Tetragonal Co2NiIn3 from first principles

Co2NiIn3 was modelled from Co2NiAl3 (P4/mmm) by replacing Al by In.

Method
The geometry is from PBEsol (VASP, 500 eV cutoff) under symmetry constraints. Single-point runs followed with TM (VASP). Values from the machine-learned potential PET-OMat-S and r2SCAN (GPAW) follow a separate relaxation.

Computing times, on virtual CPUs of a shared Intel Xeon server
Method | k-points | One run
PBEsol (VASP) | 11×11×4 | not given
TM (VASP) | 11×11×4 | not given
r2SCAN (GPAW) | 11×11×4 | 3.1 min on 8 CPUs
PET-OMat-S | n/a | under 1 s on 1 CPU
PBEsol+DMFT (w2dynamics) | 16×16×6 | not given
One run is the wall time to compute the 6-atom cell from scratch, at fixed geometry with those k-points, plus any analysis of its bands, orbitals and charges, which differs between methods. DMFT's k-points and times are for primitive cells, which can have fewer atoms, and one run covers its bands and all the iterations of its loop.

TM is Tao and Mo's meta-GGA, which comes from an expansion of the density matrix. The density of states is a broadened average over interpolated bands, and can be 20% or more from the value at the Fermi level itself. Bulk Co2NiIn3 was computed with parallel spins. At its relaxed geometry under PBEsol, the lower of two antiparallel starts ends within 15 meV per magnetic atom, so the true order is left open.

Structure
data_Co2NiIn3
_symmetry_space_group_name_H-M 'P4/mmm'
_symmetry_Int_Tables_number 123
_cell_length_a 3.1
_cell_length_b 3.1
_cell_length_c 9.181
_cell_angle_alpha 90
_cell_angle_beta 90
_cell_angle_gamma 90
loop_
_atom_site_label
_atom_site_fract_x
_atom_site_fract_y
_atom_site_fract_z
In1 0.5 0.5 0.5
In2 0.5 0.5 0.1681
Co1 0 0 0.3329
Ni1 0 0 0

Stability
At 0 K, PET-OMat-S finds no imaginary vibration in a supercell of 24 atoms.

Properties
Property | Method and value
Formation energy (eV/atom) | PBEsol gives 0.012, PET-OMat-S gives 0.061
Spin moment per atom (μB) | PBEsol gives 0.19, TM gives 0.25, r2SCAN gives 0.33
Volume per atom (Å³) | PBEsol gives 14.71, PET-OMat-S gives 15.41
Bulk modulus (GPa) | PET-OMat-S gives 115
Density of states at E_F (states/eV per atom) | PBEsol gives 0.56, TM gives 0.49, r2SCAN gives 0.50

It has no band gap in PBEsol, and the states at the Fermi level are mainly Co d. Dynamical mean-field theory (PBEsol+DMFT in w2dynamics; U = 7.3 eV and J = 0.88 eV on Co d; U = 8.5 eV and J = 0.93 eV on Ni d) describes the paramagnet at 600 K. Such results depend on U and J. The paramagnet is a Fermi liquid. It has a mass enhancement of 1.8 and no large unscreened d moment.